Relaxed structures: Mg4CdSe5

In Mg4CdSe5, every Se atom was replaced by S or Te. Each began in the structure of Mg4CdSe5, and the atoms and the lattice relaxed within its symmetry.

Mg4CdSe5 (R3m), relaxed in r2SCAN (our DFT code):
{"group": "R3m", "cell": {"a": 4.233, "c": 51.803}, "sites": [["Cd", "3a", 0, 0, 0.9994], ["Mg", "3a", 0, 0, 0.1998], ["Mg", "3a", 0, 0, 0.4013], ["Mg", "3a", 0, 0, 0.5991], ["Mg", "3a", 0, 0, 0.8005], ["Se", "3a", 0, 0, 0.15], ["Se", "3a", 0, 0, 0.3517], ["Se", "3a", 0, 0, 0.5493], ["Se", "3a", 0, 0, 0.7507], ["Se", "3a", 0, 0, 0.9482]]}

Mg4CdSe5 (R3m), relaxed in PBEsol (VASP):
{"group": "R3m", "cell": {"a": 4.224, "c": 51.594}, "sites": [["Cd", "3a", 0, 0, 0.9995], ["Mg", "3a", 0, 0, 0.1998], ["Mg", "3a", 0, 0, 0.4012], ["Mg", "3a", 0, 0, 0.5993], ["Mg", "3a", 0, 0, 0.8004], ["Se", "3a", 0, 0, 0.15], ["Se", "3a", 0, 0, 0.3514], ["Se", "3a", 0, 0, 0.5494], ["Se", "3a", 0, 0, 0.7506], ["Se", "3a", 0, 0, 0.9484]]}

Mg4CdSe5 (R3m), relaxed in PBEsol+D4 (our DFT code):
{"group": "R3m", "cell": {"a": 4.198, "c": 51.282}, "sites": [["Cd", "3a", 0, 0, 0.0005], ["Mg", "3a", 0, 0, 0.1996], ["Mg", "3a", 0, 0, 0.4006], ["Mg", "3a", 0, 0, 0.5989], ["Mg", "3a", 0, 0, 0.8001], ["Se", "3a", 0, 0, 0.0515], ["Se", "3a", 0, 0, 0.2495], ["Se", "3a", 0, 0, 0.4505], ["Se", "3a", 0, 0, 0.6487], ["Se", "3a", 0, 0, 0.85]]}

Mg4CdSe5 (R3m), relaxed in TM (VASP):
{"group": "R3m", "cell": {"a": 4.212, "c": 51.567}, "sites": [["Cd", "3a", 0, 0, 0.9993], ["Mg", "3a", 0, 0, 0.1997], ["Mg", "3a", 0, 0, 0.4014], ["Mg", "3a", 0, 0, 0.599], ["Mg", "3a", 0, 0, 0.8005], ["Se", "3a", 0, 0, 0.15], ["Se", "3a", 0, 0, 0.3518], ["Se", "3a", 0, 0, 0.5493], ["Se", "3a", 0, 0, 0.7508], ["Se", "3a", 0, 0, 0.9481]]}

Mg4CdSe5 (R3m), relaxed in LDA (CP2K):
{"group": "R3m", "cell": {"a": 4.208, "c": 51.37}, "sites": [["Cd", "3a", 0, 0, 0.9995], ["Mg", "3a", 0, 0, 0.2], ["Mg", "3a", 0, 0, 0.4008], ["Mg", "3a", 0, 0, 0.5993], ["Mg", "3a", 0, 0, 0.8006], ["Se", "3a", 0, 0, 0.1501], ["Se", "3a", 0, 0, 0.3509], ["Se", "3a", 0, 0, 0.5495], ["Se", "3a", 0, 0, 0.7506], ["Se", "3a", 0, 0, 0.9486]]}

Mg4CdS5 (R3m), relaxed in r2SCAN (our DFT code):
{"group": "R3m", "cell": {"a": 4.035, "c": 49.415}, "sites": [["Cd", "3a", 0, 0, 0.0006], ["Mg", "3a", 0, 0, 0.1995], ["Mg", "3a", 0, 0, 0.4012], ["Mg", "3a", 0, 0, 0.5985], ["Mg", "3a", 0, 0, 0.8003], ["S", "3a", 0, 0, 0.0521], ["S", "3a", 0, 0, 0.2491], ["S", "3a", 0, 0, 0.4508], ["S", "3a", 0, 0, 0.648], ["S", "3a", 0, 0, 0.85]]}

Mg4CdS5 (R3m), relaxed in TM (VASP):
{"group": "R3m", "cell": {"a": 4.015, "c": 49.225}, "sites": [["Cd", "3a", 0, 0, 0.0009], ["Mg", "3a", 0, 0, 0.1994], ["Mg", "3a", 0, 0, 0.4013], ["Mg", "3a", 0, 0, 0.5983], ["Mg", "3a", 0, 0, 0.8004], ["S", "3a", 0, 0, 0.0523], ["S", "3a", 0, 0, 0.2489], ["S", "3a", 0, 0, 0.4509], ["S", "3a", 0, 0, 0.6477], ["S", "3a", 0, 0, 0.8499]]}

Mg4CdS5 (R3m), relaxed in LDA (CP2K):
{"group": "R3m", "cell": {"a": 4.016, "c": 49.037}, "sites": [["Cd", "3a", 0, 0, 0.0005], ["Mg", "3a", 0, 0, 0.1996], ["Mg", "3a", 0, 0, 0.4006], ["Mg", "3a", 0, 0, 0.5988], ["Mg", "3a", 0, 0, 0.8002], ["S", "3a", 0, 0, 0.0516], ["S", "3a", 0, 0, 0.2494], ["S", "3a", 0, 0, 0.4505], ["S", "3a", 0, 0, 0.6486], ["S", "3a", 0, 0, 0.85]]}

Mg4CdTe5 (R3m), relaxed in r2SCAN (our DFT code):
{"group": "R3m", "cell": {"a": 4.587, "c": 56.102}, "sites": [["Cd", "3a", 0, 0, 0.0003], ["Mg", "3a", 0, 0, 0.1998], ["Mg", "3a", 0, 0, 0.4003], ["Mg", "3a", 0, 0, 0.5994], ["Mg", "3a", 0, 0, 0.8001], ["Te", "3a", 0, 0, 0.0509], ["Te", "3a", 0, 0, 0.2497], ["Te", "3a", 0, 0, 0.4503], ["Te", "3a", 0, 0, 0.6492], ["Te", "3a", 0, 0, 0.85]]}

Mg4CdTe5 (R3m), relaxed in PBEsol (VASP):
{"group": "R3m", "cell": {"a": 4.566, "c": 55.786}, "sites": [["Cd", "3a", 0, 0, 0.9998], ["Mg", "3a", 0, 0, 0.2], ["Mg", "3a", 0, 0, 0.4004], ["Mg", "3a", 0, 0, 0.5999], ["Mg", "3a", 0, 0, 0.8002], ["Te", "3a", 0, 0, 0.15], ["Te", "3a", 0, 0, 0.3505], ["Te", "3a", 0, 0, 0.5498], ["Te", "3a", 0, 0, 0.7502], ["Te", "3a", 0, 0, 0.9494]]}

Mg4CdTe5 (R3m), relaxed in PBEsol+D4 (our DFT code):
{"group": "R3m", "cell": {"a": 4.533, "c": 55.379}, "sites": [["Cd", "3a", 0, 0, 0.9998], ["Mg", "3a", 0, 0, 0.2], ["Mg", "3a", 0, 0, 0.4004], ["Mg", "3a", 0, 0, 0.5999], ["Mg", "3a", 0, 0, 0.8001], ["Te", "3a", 0, 0, 0.15], ["Te", "3a", 0, 0, 0.3505], ["Te", "3a", 0, 0, 0.5498], ["Te", "3a", 0, 0, 0.7501], ["Te", "3a", 0, 0, 0.9494]]}

Mg4CdTe5 (R3m), relaxed in TM (VASP):
{"group": "R3m", "cell": {"a": 4.556, "c": 55.703}, "sites": [["Cd", "3a", 0, 0, 0.0004], ["Mg", "3a", 0, 0, 0.1998], ["Mg", "3a", 0, 0, 0.4003], ["Mg", "3a", 0, 0, 0.5993], ["Mg", "3a", 0, 0, 0.8001], ["Te", "3a", 0, 0, 0.0509], ["Te", "3a", 0, 0, 0.2497], ["Te", "3a", 0, 0, 0.4503], ["Te", "3a", 0, 0, 0.6492], ["Te", "3a", 0, 0, 0.85]]}

Mg4CdTe5 (R3m), relaxed in LDA (CP2K):
{"group": "R3m", "cell": {"a": 4.551, "c": 55.487}, "sites": [["Cd", "3a", 0, 0, 0.9997], ["Mg", "3a", 0, 0, 0.2002], ["Mg", "3a", 0, 0, 0.4002], ["Mg", "3a", 0, 0, 0.6001], ["Mg", "3a", 0, 0, 0.8003], ["Te", "3a", 0, 0, 0.15], ["Te", "3a", 0, 0, 0.3501], ["Te", "3a", 0, 0, 0.5499], ["Te", "3a", 0, 0, 0.7501], ["Te", "3a", 0, 0, 0.9494]]}

Mg4CdS5 (R3m), held on the lattice of Mg4CdSe5, relaxed in r2SCAN (our DFT code):
{"group": "R3m", "cell": {"a": 4.233, "c": 51.804}, "sites": [["Cd", "3a", 0, 0, 0.0003], ["Mg", "3a", 0, 0, 0.1996], ["Mg", "3a", 0, 0, 0.401], ["Mg", "3a", 0, 0, 0.5988], ["Mg", "3a", 0, 0, 0.8003], ["S", "3a", 0, 0, 0.0517], ["S", "3a", 0, 0, 0.2492], ["S", "3a", 0, 0, 0.4506], ["S", "3a", 0, 0, 0.6484], ["S", "3a", 0, 0, 0.8499]]}

Mg4CdS5 (R3m), held on the lattice of Mg4CdSe5, relaxed in PBEsol (VASP):
{"group": "R3m", "cell": {"a": 4.224, "c": 51.594}, "sites": [["Cd", "3a", 0, 0, 0.0003], ["Mg", "3a", 0, 0, 0.1997], ["Mg", "3a", 0, 0, 0.4007], ["Mg", "3a", 0, 0, 0.599], ["Mg", "3a", 0, 0, 0.8002], ["S", "3a", 0, 0, 0.0514], ["S", "3a", 0, 0, 0.2494], ["S", "3a", 0, 0, 0.4505], ["S", "3a", 0, 0, 0.6488], ["S", "3a", 0, 0, 0.85]]}

Mg4CdS5 (R3m), held on the lattice of Mg4CdSe5, relaxed in TM (VASP):
{"group": "R3m", "cell": {"a": 4.212, "c": 51.566}, "sites": [["Cd", "3a", 0, 0, 0.0004], ["Mg", "3a", 0, 0, 0.1996], ["Mg", "3a", 0, 0, 0.4011], ["Mg", "3a", 0, 0, 0.5986], ["Mg", "3a", 0, 0, 0.8004], ["S", "3a", 0, 0, 0.0519], ["S", "3a", 0, 0, 0.2491], ["S", "3a", 0, 0, 0.4508], ["S", "3a", 0, 0, 0.6482], ["S", "3a", 0, 0, 0.8499]]}

Mg4CdS5 (R3m), held on the lattice of Mg4CdSe5, relaxed in LDA (CP2K):
{"group": "R3m", "cell": {"a": 4.208, "c": 51.366}, "sites": [["Cd", "3a", 0, 0, 0.9997], ["Mg", "3a", 0, 0, 0.2], ["Mg", "3a", 0, 0, 0.4007], ["Mg", "3a", 0, 0, 0.5998], ["Mg", "3a", 0, 0, 0.8], ["S", "3a", 0, 0, 0.1499], ["S", "3a", 0, 0, 0.3508], ["S", "3a", 0, 0, 0.5498], ["S", "3a", 0, 0, 0.7503], ["S", "3a", 0, 0, 0.949]]}
